LiLaNi2F8 (I422)

The starting structure is that of NaEuCu2F8 (I422), with Cu replaced by Ni, Na replaced by Li, and Eu replaced by La.

VASP relaxed the atoms and the lattice in PBE+U, with PBE PAW potentials (Li_sv, F, Ni_pv, La), a 520 eV cutoff, Gaussian smearing of 0.05 eV, U = 6.2 eV on Ni d and 6×6×6 k-points along the computed cell's own vectors. r2SCAN was run once at that geometry, with no U, from the same starting spins. The spins are collinear and spin–orbit coupling is left out, so no moment has an orbital part. An atom's moment is the part within a sphere round it, so the atoms' moments needn't add up to the cell's. In a test, such moments on V to Ni lay typically 0.2 to 0.4 μB from measured ordered moments. In a test, a search of spin orders like the one below ended with antiparallel spins for three in four known antiferromagnets, and with parallel ones for seven in eight ferromagnets.

Computing times, on virtual CPUs of a shared server
Method | k-points | Work | Runs | Total CPU time
PBE+U (VASP) | 6×6×6 | 1 cell of 12 atoms, relaxed | 5 | 2.8 h
r2SCAN (VASP) | 6×6×6 | 1 cell of 12 atoms, fixed geometry | 1 | 91 min
A total includes any relaxation, mostly from another method's geometry, and further runs for band edges, spin states, other properties or references, whose cells and meshes can differ.

A machine-learned potential finds that the relaxed structure, once disturbed, distorts and gains about 65 meV per atom or more. The PBE+U formation energy is against the pure elements, each relaxed by the same method but with no U on Ni. It includes the fitted corrections of Wang et al. (2021) that the Materials Project uses: −0.462 eV for each F and −2.541 eV for each Ni. In a test on known compounds, such values lay typically 0.05 eV per atom from measured enthalpies, and over 0.18 in one case of ten. It doesn't show whether the crystal is stable against other compounds.

Net spin moment of the 12-atom cell: PBE+U gives 4.00 μB, r2SCAN gives 4.00 μB
Formation energy: PBE+U gives −3.078 eV/atom
Volume: PBE+U gives 12.97 Å³ per atom

In PBE+U the state given has parallel spins, and a gap at the computed k-points. Its spins started with sizes of 3 μB on Ni. The crystal was first relaxed from a start with parallel spins, and two other patterns of signs were then tried at that geometry. The first state is the one given. The nearest other had antiparallel spins that cancel, and lay within 1 meV per atom of Ni of it, above or below. So small a difference leaves the true order open. The relaxation kept the symmetry of the atoms and their starting spins. Any distortions of under 0.02 Å were then averaged out.

The crystal is tetragonal, I422 (No. 97), with a = 5.398 Å, c = 10.683 Å. These and the sites are of the conventional cell, and the computed one has 12 atoms.

Element | Site | Position | Spin moment in PBE+U (μB) | Spin moment in r2SCAN (μB)
Li | 2b | 0, 0, 1/2 | 0.00 | 0.00
F | 16k | 0.1962, 0.3137, 0.1263 | 0.03 | 0.04
Ni | 4d | 0, 1/2, 1/4 | 1.84 | 1.77
La | 2a | 0, 0, 0 | 0.00 | 0.00